Relaxed structures: ScZr5

In ScZr5, every Zr atom was replaced by Ti, Hf or Ta. Each began in the structure of ScZr5, and the atoms and the lattice relaxed within its symmetry.

ScZr5 (P-62m), relaxed in PBEsol (our DFT code):
{"group": "P-62m", "cell": {"a": 5.539, "c": 5.083}, "sites": [["Sc", "1a", 0, 0, 0], ["Zr", "2c", "1/3", "2/3", 0], ["Zr", "3g", 0, 0.6618, 0.5]]}

ScZr5 (P-62m), relaxed in TM (VASP):
{"group": "P-62m", "cell": {"a": 5.602, "c": 5.119}, "sites": [["Sc", "1a", 0, 0, 0], ["Zr", "2c", "1/3", "2/3", 0], ["Zr", "3g", 0, 0.6624, 0.5]]}

ScZr5 (P-62m), relaxed in LAK (VASP):
{"group": "P-62m", "cell": {"a": 5.751, "c": 5.215}, "sites": [["Sc", "1a", 0, 0, 0], ["Zr", "2c", "1/3", "2/3", 0], ["Zr", "3g", 0, 0.6643, 0.5]]}

ScZr5 (P-62m), relaxed in HSE06 (our DFT code):
{"group": "P-62m", "cell": {"a": 5.655, "c": 5.11}, "sites": [["Sc", "1a", 0, 0, 0], ["Zr", "2c", "1/3", "2/3", 0], ["Zr", "3g", 0, 0.663, 0.5]]}

ScTi5 (P-62m), relaxed in TM (VASP):
{"group": "P-62m", "cell": {"a": 5.183, "c": 4.671}, "sites": [["Sc", "1a", 0, 0, 0], ["Ti", "2c", "1/3", "2/3", 0], ["Ti", "3g", 0, 0.6493, 0.5]]}

ScTi5 (P-62m), relaxed in HSE06 (our DFT code):
{"group": "P-62m", "cell": {"a": 5.187, "c": 4.688}, "sites": [["Sc", "1a", 0, 0, 0], ["Ti", "2c", "1/3", "2/3", 0], ["Ti", "3g", 0, 0.65, 0.5]]}

ScHf5 (P-62m), relaxed in TM (VASP):
{"group": "P-62m", "cell": {"a": 5.523, "c": 5.01}, "sites": [["Hf", "2c", "1/3", "2/3", 0], ["Hf", "3g", 0, 0.6606, 0.5], ["Sc", "1a", 0, 0, 0]]}

ScHf5 (P-62m), relaxed in HSE06 (our DFT code):
{"group": "P-62m", "cell": {"a": 5.6, "c": 5.071}, "sites": [["Hf", "2c", "1/3", "2/3", 0], ["Hf", "3g", 0, 0.6622, 0.5], ["Sc", "1a", 0, 0, 0]]}

ScTa5 (P-62m), unstable to distortion according to a learned potential, relaxed in TM (VASP):
{"group": "P-62m", "cell": {"a": 5.163, "c": 4.921}, "sites": [["Sc", "1a", 0, 0, 0], ["Ta", "2c", "1/3", "2/3", 0], ["Ta", "3g", 0, 0.6438, 0.5]]}

ScTa5 (P-62m), unstable to distortion according to a learned potential, relaxed in HSE06 (our DFT code):
{"group": "P-62m", "cell": {"a": 5.226, "c": 4.91}, "sites": [["Sc", "1a", 0, 0, 0], ["Ta", "2c", "1/3", "2/3", 0], ["Ta", "3g", 0, 0.6341, 0.5]]}

ScTi5 (P-62m), held on the lattice of ScZr5, relaxed in r2SCAN (our DFT code):
{"group": "P-62m", "cell": {"a": 5.641, "c": 5.129}, "sites": [["Sc", "1a", 0, 0, 0], ["Ti", "2c", "1/3", "2/3", 0], ["Ti", "3g", 0, 0.616, 0.5]]}

ScTi5 (P-62m), held on the lattice of ScZr5, relaxed in PBEsol (our DFT code):
{"group": "P-62m", "cell": {"a": 5.539, "c": 5.083}, "sites": [["Sc", "1a", 0, 0, 0], ["Ti", "2c", "1/3", "2/3", 0], ["Ti", "3g", 0, 0.6191, 0.5]]}

ScTi5 (P-62m), held on the lattice of ScZr5, relaxed in TM (VASP):
{"group": "P-62m", "cell": {"a": 5.602, "c": 5.119}, "sites": [["Sc", "1a", 0, 0, 0], ["Ti", "2c", "1/3", "2/3", 0], ["Ti", "3g", 0, 0.6276, 0.5]]}

ScTi5 (P-62m), held on the lattice of ScZr5, relaxed in LAK (VASP):
{"group": "P-62m", "cell": {"a": 5.751, "c": 5.215}, "sites": [["Sc", "1a", 0, 0, 0], ["Ti", "2c", "1/3", "2/3", 0], ["Ti", "3g", 0, 0.6155, 0.5]]}

ScTi5 (P-62m), held on the lattice of ScZr5, relaxed in HSE06 (our DFT code):
{"group": "P-62m", "cell": {"a": 5.656, "c": 5.11}, "sites": [["Sc", "1a", 0, 0, 0], ["Ti", "2c", "1/3", "2/3", 0], ["Ti", "3g", 0, 0.6058, 0.5]]}
